Relaxed structures: Ca2ZnNi2

In Ca2ZnNi2, a fraction x of the Ni atoms was replaced by Ru. Every composition used one cell of 10 atoms with 4 of these sites, and the atoms and the lattice relaxed.

Ca2ZnNi2 (C2/m), relaxed in r2SCAN (our DFT code):
{"group": "C2/m", "cell": {"a": 6.658, "b": 8.742, "c": 4.123, "beta": 128.02}, "sites": [["Ca", "4g", 0, 0.303, 0], ["Ni", "4i", 0.2428, 0.5, 0.7432], ["Zn", "2c", 0, 0, 0.5]]}

Ca2ZnNi2 (C2/m), relaxed in PBEsol (our DFT code):
{"group": "C2/m", "cell": {"a": 6.611, "b": 8.64, "c": 4.101, "beta": 128.14}, "sites": [["Ca", "4g", 0, 0.302, 0], ["Ni", "4i", 0.2404, 0.5, 0.7407], ["Zn", "2c", 0, 0, 0.5]]}

Ca2ZnNi2 (C2/m), relaxed in r2SCAN+rVV10 (our DFT code):
{"group": "C2/m", "cell": {"a": 6.631, "b": 8.689, "c": 4.109, "beta": 128.04}, "sites": [["Ca", "4g", 0, 0.3024, 0], ["Ni", "4i", 0.2422, 0.5, 0.7426], ["Zn", "2c", 0, 0, 0.5]]}

Ca2ZnNi2 (C2/m), relaxed in r2SCAN-L (VASP):
{"group": "C2/m", "cell": {"a": 6.709, "b": 8.694, "c": 4.132, "beta": 127.86}, "sites": [["Ca", "4g", 0, 0.3021, 0], ["Ni", "4i", 0.2398, 0.5, 0.7403], ["Zn", "2c", 0, 0, 0.5]]}

Ca2ZnNi2 (C2/m), relaxed in HSE06 (our DFT code):
{"group": "C2/m", "cell": {"a": 6.808, "b": 8.685, "c": 4.112, "beta": 126.94}, "sites": [["Ca", "4g", 0, 0.3024, 0], ["Ni", "4i", 0.2444, 0.5, 0.7447], ["Zn", "2c", 0, 0, 0.5]]}

Ca2ZnNi2 (C2/m), relaxed in HISS (our DFT code):
{"group": "C2/m", "cell": {"a": 6.83, "b": 8.645, "c": 4.091, "beta": 126.52}, "sites": [["Ca", "4g", 0, 0.303, 0], ["Ni", "4i", 0.2488, 0.5, 0.7491], ["Zn", "2c", 0, 0, 0.5]]}

Ca4Zn2Ni3Ru (Cm), relaxed in PBEsol (our DFT code):
{"group": "Cm", "cell": {"a": 6.635, "b": 8.722, "c": 6.641, "beta": 102.86}, "sites": [["Ca", "4b", 0.0046, 0.2002, 0.4998], ["Ca", "4b", 0.4959, 0.1987, 0.0001], ["Ni", "2a", 0.1291, 0, 0.8684], ["Ni", "2a", 0.1357, 0.5, 0.3667], ["Ni", "2a", 0.3655, 0, 0.6339], ["Ru", "2a", 0.3687, 0.5, 0.1311], ["Zn", "2a", 0.2443, 0.5, 0.744], ["Zn", "2a", 0.2558, 0, 0.256]]}

Ca4Zn2Ni3Ru (Cm), relaxed in HISS (our DFT code):
{"group": "Cm", "cell": {"a": 6.818, "b": 8.687, "c": 6.818, "beta": 105.78}, "sites": [["Ca", "4b", 0.0066, 0.2013, 0.4991], ["Ca", "4b", 0.4954, 0.202, 0.0003], ["Ni", "2a", 0.1307, 0, 0.8656], ["Ni", "2a", 0.1373, 0.5, 0.3656], ["Ni", "2a", 0.3673, 0, 0.6331], ["Ru", "2a", 0.3631, 0.5, 0.1353], ["Zn", "2a", 0.2457, 0.5, 0.7475], ["Zn", "2a", 0.2518, 0, 0.2543]]}

Ca2ZnNiRu (Cm), spin-polarized, relaxed in r2SCAN (our DFT code):
{"group": "Cm", "cell": {"a": 6.64, "b": 9.061, "c": 4.365, "beta": 131.03}, "sites": [["Ca", "4b", 0.4998, 0.1962, 0.9999], ["Ni", "2a", 0.2575, 0, 0.2573], ["Ru", "2a", 0.2448, 0.5, 0.7448], ["Zn", "2a", 0.4982, 0.5, 0.4981]]}

Ca2ZnNiRu (Cm), spin-polarized, relaxed in PBEsol (our DFT code):
{"group": "Cm", "cell": {"a": 6.623, "b": 8.852, "c": 4.258, "beta": 130.02}, "sites": [["Ca", "4b", 0.0011, 0.3017, 0.0011], ["Ni", "2a", 0.2601, 0, 0.2603], ["Ru", "2a", 0.2376, 0.5, 0.7375], ["Zn", "2a", 0.0001, 0, 0.5]]}

Ca2ZnNiRu (Cm), spin-polarized, relaxed in r2SCAN+rVV10 (our DFT code):
{"group": "Cm", "cell": {"a": 6.617, "b": 9.005, "c": 4.345, "beta": 130.96}, "sites": [["Ca", "4b", 0.0001, 0.3034, 0.0001], ["Ni", "2a", 0.2571, 0, 0.257], ["Ru", "2a", 0.2437, 0.5, 0.7438], ["Zn", "2a", 0.499, 0.5, 0.499]]}

Ca2ZnNiRu (Cm), spin-polarized, relaxed in HSE06 (our DFT code):
{"group": "Cm", "cell": {"a": 6.708, "b": 9.139, "c": 4.481, "beta": 131.87}, "sites": [["Ca", "4b", 0.4992, 0.1956, 0.9991], ["Ni", "2a", 0.2603, 0, 0.2601], ["Ru", "2a", 0.2509, 0.5, 0.7512], ["Zn", "2a", 0.4904, 0.5, 0.4904]]}

Ca2ZnNiRu (Cm), spin-polarized, relaxed in HISS (our DFT code) (doubtful):
{"group": "Cm", "cell": {"a": 6.858, "b": 9.149, "c": 4.455, "beta": 130.41}, "sites": [["Ca", "4b", 0.0018, 0.3032, 0.0019], ["Ni", "2a", 0.2553, 0, 0.2553], ["Ru", "2a", 0.257, 0.5, 0.7569], ["Zn", "2a", 0.4842, 0.5, 0.4839]]}

Ca4Zn2NiRu3 (Cm), relaxed in PBEsol (our DFT code):
{"group": "Cm", "cell": {"a": 6.615, "b": 9.075, "c": 6.602, "beta": 96.65}, "sites": [["Ca", "4b", 0.0016, 0.3037, 0.0006], ["Ca", "4b", 0.4978, 0.3034, 0.4998], ["Ni", "2a", 0.1292, 0.5, 0.3715], ["Ru", "2a", 0.1287, 0, 0.8698], ["Ru", "2a", 0.3695, 0, 0.6302], ["Ru", "2a", 0.3745, 0.5, 0.1268], ["Zn", "2a", 0.2456, 0.5, 0.7462], ["Zn", "2a", 0.2536, 0, 0.2545]]}

Ca4Zn2NiRu3 (Cm), relaxed in HISS (our DFT code):
{"group": "Cm", "cell": {"a": 6.655, "b": 9.306, "c": 6.635, "beta": 94.59}, "sites": [["Ca", "4b", 0.0004, 0.3044, 0.0001], ["Ca", "4b", 0.4986, 0.304, 0.5017], ["Ni", "2a", 0.1297, 0.5, 0.3709], ["Ru", "2a", 0.1285, 0, 0.869], ["Ru", "2a", 0.3694, 0, 0.6304], ["Ru", "2a", 0.3767, 0.5, 0.1241], ["Zn", "2a", 0.2459, 0.5, 0.7477], ["Zn", "2a", 0.2516, 0, 0.2543]]}

Ca2ZnRu2 (C2/m), relaxed in r2SCAN (our DFT code):
{"group": "C2/m", "cell": {"a": 6.653, "b": 9.329, "c": 4.519, "beta": 132.75}, "sites": [["Ca", "4g", 0, 0.3045, 0], ["Ru", "4i", 0.2416, 0.5, 0.742], ["Zn", "2c", 0, 0, 0.5]]}

Ca2ZnRu2 (C2/m), relaxed in PBEsol (our DFT code):
{"group": "C2/m", "cell": {"a": 6.618, "b": 9.202, "c": 4.477, "beta": 132.51}, "sites": [["Ca", "4g", 0, 0.304, 0], ["Ru", "4i", 0.2415, 0.5, 0.7421], ["Zn", "2c", 0, 0, 0.5]]}

Ca2ZnRu2 (C2/m), relaxed in r2SCAN+rVV10 (our DFT code):
{"group": "C2/m", "cell": {"a": 6.633, "b": 9.273, "c": 4.501, "beta": 132.69}, "sites": [["Ca", "4g", 0, 0.3042, 0], ["Ru", "4i", 0.2416, 0.5, 0.7421], ["Zn", "2c", 0, 0, 0.5]]}

Ca2ZnRu2 (C2/m), relaxed in HSE06 (our DFT code):
{"group": "C2/m", "cell": {"a": 6.661, "b": 9.387, "c": 4.569, "beta": 133.3}, "sites": [["Ca", "4g", 0, 0.3047, 0], ["Ru", "4i", 0.2414, 0.5, 0.7409], ["Zn", "2c", 0, 0, 0.5]]}

Ca2ZnRu2 (C2/m), relaxed in HISS (our DFT code):
{"group": "C2/m", "cell": {"a": 6.645, "b": 9.416, "c": 4.576, "beta": 133.51}, "sites": [["Ca", "4g", 0, 0.3052, 0], ["Ru", "4i", 0.2409, 0.5, 0.7407], ["Zn", "2c", 0, 0, 0.5]]}
